Relaxed structures: GaSb

Films of GaSb with (11-20) faces were cut to different thicknesses. Each has the bulk's composition, and bare surfaces. The in-plane lattice was held at the bulk's, and all atoms relaxed.

The (11-20) surface of GaSb (P63mc), 4.4 Å film, relaxed in PBE (GPAW):
8
Lattice="7.2141 0 0 0 7.5827 0 0 0 15.1904" pbc="T T F"
Sb 4.648 1.16 6.229
Sb 1.041 6.423 6.229
Ga 7.075 0.983 7.278
Ga 3.468 6.599 7.278
Ga 3.468 2.808 7.913
Ga 7.075 4.775 7.913
Sb 1.041 2.632 8.961
Sb 4.648 4.951 8.961

The (11-20) surface of GaSb (P63mc), 6.6 Å film, relaxed in PBE (GPAW):
12
Lattice="7.2141 0 0 0 7.5827 0 0 0 17.3808" pbc="T T F"
Sb 4.541 1.425 6.264
Sb 0.934 6.157 6.264
Ga 7.045 0.886 6.962
Ga 3.438 6.697 6.962
Ga 3.761 2.368 8.69
Sb 1.025 2.581 8.69
Sb 4.632 5.002 8.69
Ga 0.154 5.215 8.69
Ga 7.045 0.886 10.419
Ga 3.438 6.697 10.419
Sb 4.541 1.425 11.117
Sb 0.934 6.157 11.117

The (11-20) surface of GaSb (P63mc), 8.8 Å film, relaxed in PBE (GPAW):
16
Lattice="7.2141 0 0 0 7.5827 0 0 0 19.5712" pbc="T T F"
Sb 4.532 1.381 6.258
Sb 0.925 6.201 6.258
Ga 7.005 0.871 7.054
Ga 3.398 6.712 7.054
Ga 3.706 2.45 8.591
Ga 0.099 5.132 8.591
Sb 0.991 2.565 8.725
Sb 4.598 5.018 8.725
Sb 4.598 1.226 10.847
Sb 0.991 6.356 10.847
Ga 0.099 1.341 10.98
Ga 3.706 6.242 10.98
Ga 3.398 2.92 12.518
Ga 7.005 4.663 12.518
Sb 0.925 2.41 13.313
Sb 4.532 5.173 13.313
